Relaxed structures: La2Ni3MnSi4

In La2Ni3MnSi4, a fraction x of the Ni atoms was replaced by Pt. Every composition used one cell of 20 atoms with 6 of these sites, and the atoms and the lattice relaxed.

La4Ni5PtMn2Si8 (I-42m), spin-polarized, relaxed in PBEsol:
{"group": "I-42m", "cell": {"a": 5.707, "c": 19.773}, "sites": [["La", "8i", 0.2484, 0.2484, 0.8705], ["Mn", "4c", 0, 0.5, 0], ["Ni", "2b", 0, 0, 0.5], ["Ni", "8i", 0.2496, 0.2496, 0.6906], ["Pt", "2a", 0, 0, 0], ["Si", "4d", 0, 0.5, 0.25], ["Si", "4e", 0, 0, 0.2501], ["Si", "8i", 0.2413, 0.2413, 0.568]]}

La4Ni5PtMn2Si8 (I-42m), spin-polarized, relaxed in HSE06:
{"group": "I-42m", "cell": {"a": 5.815, "c": 20.03}, "sites": [["La", "8i", 0.2483, 0.2483, 0.8689], ["Mn", "4c", 0, 0.5, 0], ["Ni", "2b", 0, 0, 0.5], ["Ni", "8i", 0.2493, 0.2493, 0.6941], ["Pt", "2a", 0, 0, 0], ["Si", "4d", 0, 0.5, 0.25], ["Si", "4e", 0, 0, 0.25], ["Si", "8i", 0.2435, 0.2435, 0.5727]]}

La4Ni3Pt3Mn2Si8 (C2), spin-polarized, relaxed in PBEsol:
{"group": "C2", "cell": {"a": 20.643, "b": 5.797, "c": 5.838, "beta": 106.41}, "sites": [["La", "4c", 0.1245, 0.2512, 0.3738], ["La", "4c", 0.1299, 0.7492, 0.881], ["Mn", "2a", 0, 0.9936, 0], ["Mn", "2b", 0, 0.5063, 0.5], ["Ni", "2b", 0, 0.9955, 0.5], ["Ni", "4c", 0.188, 0.7504, 0.4384], ["Pt", "2a", 0, 0.5038, 0], ["Pt", "4c", 0.1917, 0.2501, 0.9416], ["Si", "4c", 0.0633, 0.2405, 0.8048], ["Si", "4c", 0.0676, 0.7588, 0.3264], ["Si", "4c", 0.25, 0.5002, 0.277], ["Si", "4c", 0.25, 0.0001, 0.2769]]}

La4Ni3Pt3Mn2Si8 (C2), spin-polarized, relaxed in HSE06:
{"group": "C2", "cell": {"a": 20.946, "b": 5.907, "c": 5.911, "beta": 106.38}, "sites": [["La", "4c", 0.1265, 0.7489, 0.8773], ["La", "4c", 0.1313, 0.2509, 0.3802], ["Mn", "2a", 0, 0.01, 0], ["Mn", "2b", 0, 0.4883, 0.5], ["Ni", "2b", 0, 0.0034, 0.5], ["Ni", "4c", 0.1915, 0.2494, 0.9413], ["Pt", "2a", 0, 0.4988, 0], ["Pt", "4c", 0.1942, 0.7503, 0.4448], ["Si", "4c", 0.0677, 0.7564, 0.3244], ["Si", "4c", 0.0728, 0.2442, 0.8171], ["Si", "4c", 0.2499, 0.5001, 0.2239], ["Si", "4c", 0.25, 0.4996, 0.7758]]}

La4NiPt5Mn2Si8 (Fmm2), spin-polarized, relaxed in PBEsol:
{"group": "Fmm2", "cell": {"a": 8.323, "b": 8.325, "c": 20.005}, "sites": [["La", "4a", 0, 0, 0.1257], ["La", "4a", 0, 0, 0.6204], ["La", "8b", 0.25, 0.25, 0.3781], ["Mn", "8c", 0, 0.2477, 0.7511], ["Ni", "4a", 0, 0, 0.937], ["Pt", "4a", 0, 0, 0.4433], ["Pt", "8b", 0.25, 0.25, 0.0603], ["Pt", "8d", 0.2485, 0, 0.7508], ["Si", "4a", 0, 0, 0.3166], ["Si", "4a", 0, 0, 0.8196], ["Si", "8b", 0.25, 0.25, 0.1847], ["Si", "8c", 0, 0.234, 0.997], ["Si", "8d", 0.2339, 0, 0.9968]]}

La4NiPt5Mn2Si8 (Fmm2), spin-polarized, relaxed in HSE06:
{"group": "Fmm2", "cell": {"a": 8.439, "b": 8.445, "c": 20.262}, "sites": [["La", "4a", 0, 0, 0.1238], ["La", "4a", 0, 0, 0.6192], ["La", "8b", 0.25, 0.25, 0.3798], ["Mn", "8c", 0, 0.2461, 0.7511], ["Ni", "4a", 0, 0, 0.9404], ["Pt", "4a", 0, 0, 0.4451], ["Pt", "8b", 0.25, 0.25, 0.0577], ["Pt", "8d", 0.249, 0, 0.7507], ["Si", "4a", 0, 0, 0.32], ["Si", "4a", 0, 0, 0.8238], ["Si", "8b", 0.25, 0.25, 0.1805], ["Si", "8c", 0, 0.235, 0.9973], ["Si", "8d", 0.2348, 0, 0.9969]]}

La2Pt3MnSi4 (P-4m2), spin-polarized, relaxed in r2SCAN:
{"group": "P-4m2", "cell": {"a": 4.257, "c": 10.139}, "sites": [["La", "2g", 0, 0.5, 0.7453], ["Mn", "1a", 0, 0, 0], ["Pt", "1b", 0.5, 0.5, 0], ["Pt", "2g", 0, 0.5, 0.3819], ["Si", "1c", 0.5, 0.5, 0.5], ["Si", "1d", 0, 0, 0.5], ["Si", "2g", 0, 0.5, 0.1349]]}

La2Pt3MnSi4 (P-4m2), spin-polarized, relaxed in PBEsol:
{"group": "P-4m2", "cell": {"a": 4.203, "c": 10.015}, "sites": [["La", "2g", 0, 0.5, 0.7464], ["Mn", "1a", 0, 0, 0], ["Pt", "1b", 0.5, 0.5, 0], ["Pt", "2g", 0, 0.5, 0.3785], ["Si", "1c", 0.5, 0.5, 0.5], ["Si", "1d", 0, 0, 0.5], ["Si", "2g", 0, 0.5, 0.1308]]}

La2Pt3MnSi4 (P-4m2), spin-polarized, relaxed in HSE06:
{"group": "P-4m2", "cell": {"a": 4.256, "c": 10.161}, "sites": [["La", "2g", 0, 0.5, 0.743], ["Mn", "1a", 0, 0, 0], ["Pt", "1b", 0.5, 0.5, 0], ["Pt", "2g", 0, 0.5, 0.3838], ["Si", "1c", 0.5, 0.5, 0.5], ["Si", "1d", 0, 0, 0.5], ["Si", "2g", 0, 0.5, 0.1392]]}
